Computed properties of Fe8S4Te3Se (I4mm)

This crystal was modelled from Fe2SSe (Pm) by replacing 75% of the Se by Te in an ordered pattern.

The geometry is from r2SCAN+D3(BJ) (VASP, 450 eV cutoff) under symmetry constraints. Single-point runs followed with r2SCAN-L (VASP). Values from rev-vdW-DF2 (VASP) follow a separate relaxation.

Computing times, on virtual CPUs of a shared Intel Xeon server
Method | k-points | One run
r2SCAN+D3(BJ) (VASP) | 7×7×7 | not given
r2SCAN+D3(BJ) (GPAW) | 7×7×7 | 22 min on 8 CPUs
rev-vdW-DF2 (VASP) | 7×7×7 | not given
r2SCAN-L (VASP) | 7×7×7 | not given
PBEsol+DMFT (w2dynamics) | 6×6×6 | not given
One run is the wall time to compute the 16-atom cell from scratch, at fixed geometry with those k-points, plus any analysis of its bands, orbitals and charges, which differs between methods. DMFT's k-points and times are for primitive cells, which can have fewer atoms, and one run covers its bands and all the iterations of its loop.

The properties listed below are for a state with no moment on Fe. Bulk Fe8S4Te3Se was computed without spin, since parallel spins gain little or nothing in it. At its relaxed geometry under rev-vdW-DF2, an antiparallel start keeps its moments and ends about 5 meV per magnetic atom lower, which may be the k-mesh's error, so whether it is magnetic is left open. The formation energy's elemental references include the S8 molecule. r2SCAN-L is an orbital-free form of r2SCAN, which takes the density's Laplacian in place of the kinetic energy density. The density of states is a broadened average over interpolated bands, and can be 20% or more from the value at the Fermi level itself.

Tetragonal, I4mm (No. 107), with a = 7.318 Å, c = 10.901 Å
S 8c (0.250, 0.250, 0.3943)
Fe 8d (0, 0.251, 0.9938), 8d (0, 0.247, 0.4950)
Te 2a (0, 0, 0.1436), 4b (0, 1/2, 0.1443)
Se 2a (0, 0, 0.6239)

Property | Method and value
Formation energy (eV/atom) | r2SCAN+D3(BJ) gives −0.115, rev-vdW-DF2 gives −0.354
Volume per atom (Å³) | r2SCAN+D3(BJ) gives 18.24, rev-vdW-DF2 gives 18.28
Density of states within 0.4 eV of E_F (states/eV per atom) | r2SCAN+D3(BJ) gives 0.68, rev-vdW-DF2 gives 0.83, r2SCAN-L gives 0.75

It has no band gap in r2SCAN+D3(BJ), and the states at the Fermi level are mainly Fe d. Dynamical mean-field theory (PBEsol+DMFT in w2dynamics; U = 6.6 eV and J = 0.82 eV on Fe d; a static U of 3 eV on S p and 3 eV on Se p and 2 eV on Te p) describes the paramagnet at 600 K. Such results depend on U and J, and some true Mott insulators stay metals. The paramagnet is a semimetal, or has a gap too narrow to survive at this temperature. It has no large unscreened d moment.